Crystal record: Ba2MgO2I2 (I4/mmm)

Ba2MgO2I2 was built from Ba2MgS2I2 (I4/mmm) by replacing S by O.

Method
r2SCAN: meta-GGA DFT (our DFT code), gave the structure
HSE06: hybrid DFT (our DFT code), at the r2SCAN geometry
PBEsol: plane-wave DFT (our DFT code), relaxed for itself

Computing times, on virtual CPUs of a shared AMD EPYC server
Method | k-points | One run
r2SCAN (our DFT code) | 6×6×6 | 42 s on 1 CPU
PBEsol (our DFT code) | 6×6×6 | 23 s on 1 CPU
TASK (VASP) | 6×6×6 | not given
LAK (VASP) | 6×6×6 | not given
HSE06 (our DFT code) | 4×4×4 | 29 s on 2 CPUs
DD-RSH-CAM+SOC (our DFT code) | 4×4×4 | 2.1 min on 6 CPUs
HSE06+BSE (VASP) | 6×6×6 | not given
One run is the wall time to compute the 7-atom cell from scratch, at fixed geometry with those k-points, plus any analysis of its bands, orbitals and charges, which differs between methods. One run of DD-RSH-CAM+SOC (our DFT code) leaves out the run for its permittivity. The time of a method with +BSE in its name includes its semilocal bands and screening, but not the run whose gap it borrows.

The cell's proportions changed by 28% as it relaxed. Spin-orbit coupling is left out of the properties listed below, though the crystal holds I. The formation energy's elemental references include the I2 molecule.

Structure
data_Ba2MgO2I2
_symmetry_space_group_name_H-M 'I4/mmm'
_symmetry_Int_Tables_number 139
_cell_length_a 4.311
_cell_length_b 4.311
_cell_length_c 20.104
_cell_angle_alpha 90
_cell_angle_beta 90
_cell_angle_gamma 90
loop_
_atom_site_label
_atom_site_fract_x
_atom_site_fract_y
_atom_site_fract_z
Mg1 0 0 0
O1 0 0.5 0
I1 0 0 0.1697
Ba1 0 0 0.4143

Properties
Band gap (eV): r2SCAN gives 4.07, HSE06 gives 4.69, PBEsol gives 3.39
Formation energy (eV/atom): r2SCAN gives −2.535, PBEsol gives −2.372
Volume per atom (Å³): r2SCAN gives 26.69, PBEsol gives 25.18
Mean static permittivity: r2SCAN gives 8.9, PBEsol gives 9.9
Bulk modulus (GPa): PBEsol gives 24
Harmonic-mean electron mass (m_e): r2SCAN gives 1.384, PBEsol gives 0.936

In r2SCAN the gap is nearly direct; the valence edge is mainly O p and I p; the conduction edge is mainly Ba d and Mg s. TASK in the program VASP disagrees on the harmonic-mean electron mass, giving 0.540 m_e. r2SCAN+D4 in our DFT code has no result, as its dispersion term jumps near this geometry. Excitons were added by the Bethe-Salpeter equation (HSE06+BSE, in VASP), on r2SCAN bands moved rigidly to the gap of HSE06. In tests, such excitons' binding energies lay 10 to 90% above those of published calculations. The ions are held still. In a polar crystal their screening weakens the real binding, at times severalfold if it is well under 1 eV. The equation's k-mesh and limited bands can put its refractive index 5% off, or 10% near the absorption edge. HSE06's gap is often 1 to 3 eV too narrow in a wide-gap crystal, and about 1 eV in a thin film, which puts the excitons too low by as much, and an index up to 15% too high. In HSE06+BSE, the lowest direct exciton's binding energy is 0.73 eV, the lowest bright exciton's energy is 3.99 eV and the mean refractive index at 589 nm is 2.12. The binding energy counts from the smallest direct gap, and that exciton is bright.

Stability
At 0 K, r2SCAN finds no imaginary vibration at the zone centre.